Cubic Li8Rh4AlGa3 from first principles

This crystal was built from Li2RhGa (F-43m) by replacing 25% of the Ga by Al in an ordered pattern.

Method
The geometry is from r2SCAN (VASP, 520 eV cutoff) under symmetry constraints. Values from PBEsol (GPAW) and LAK (VASP) follow a separate relaxation.

Computing times, on virtual CPUs of a shared AMD EPYC server
Method | k-points | One run
r2SCAN (VASP) | 5×5×5 | not given
PBEsol (GPAW) | 5×5×5 | 34 s on 2 CPUs
LAK (VASP) | 5×5×5 | not given
SCAN+rVV10 (VASP) | 5×5×5 | not given
One run is the wall time to compute the 16-atom cell from scratch, at fixed geometry with those k-points, plus any analysis of its bands, orbitals and charges, which differs between methods.

Optical values are for the mean permittivity over polarisations, from direct transitions, broadened by 0.1 eV or more, and lack excitons, local fields and phonons. They have a k-mesh of their own (8×8×8), which can leave them a few per cent off. Free electrons have Gaussian fillings of 0.2 eV here, and an assumed damping of 0.1 eV. In tests on known metals, the reflectance of orange or red light was typically 5 points off, but up to 30 in coloured ones such as copper and gold. In tests on known crystals, the index and extinction at 193 nm were typically 0.1 off, and at times 0.6. The density of states is a broadened average over interpolated bands, and can be 20% or more from the value at the Fermi level itself.

Structure
The crystal is cubic (P-43m). Its primitive cell in POSCAR format:
Li8Rh4AlGa3
1.0
0 0 -5.9433
-4.2025 4.2025 0
4.2025 4.2025 0
Li Al Ga Rh
8 1 3 4
Direct
0.5018 0.5018 0.5018
0.5018 0.9982 0.9982
0.9982 0.5018 0.9982
0.9982 0.9982 0.5018
0.75 0.75 0.75
0.75 0.25 0.25
0.25 0.75 0.25
0.25 0.25 0.75
0.25 0.25 0.25
0.25 0.75 0.75
0.75 0.25 0.75
0.75 0.75 0.25
0.0017 0.0017 0.0017
0.0017 0.4983 0.4983
0.4983 0.0017 0.4983
0.4983 0.4983 0.0017

Properties
Property | Method and value
Formation energy (eV/atom) | r2SCAN gives −0.514, PBEsol gives −0.452, LAK gives −0.491
Volume per atom (Å³) | r2SCAN gives 13.12, PBEsol gives 13.17, LAK gives 13.66
Reflectance at 589 nm (%) | r2SCAN gives 68.2, PBEsol gives 67.9, LAK gives 67.1
Refractive index at 589 nm | r2SCAN gives 1.66, PBEsol gives 1.63, LAK gives 1.71
Extinction coefficient at 193 nm | r2SCAN gives 1.02, PBEsol gives 1.11, LAK gives 1.13
Density of states within 0.4 eV of E_F (states/eV per atom) | r2SCAN gives 0.29, PBEsol gives 0.31, LAK gives 0.30

It has no band gap in r2SCAN.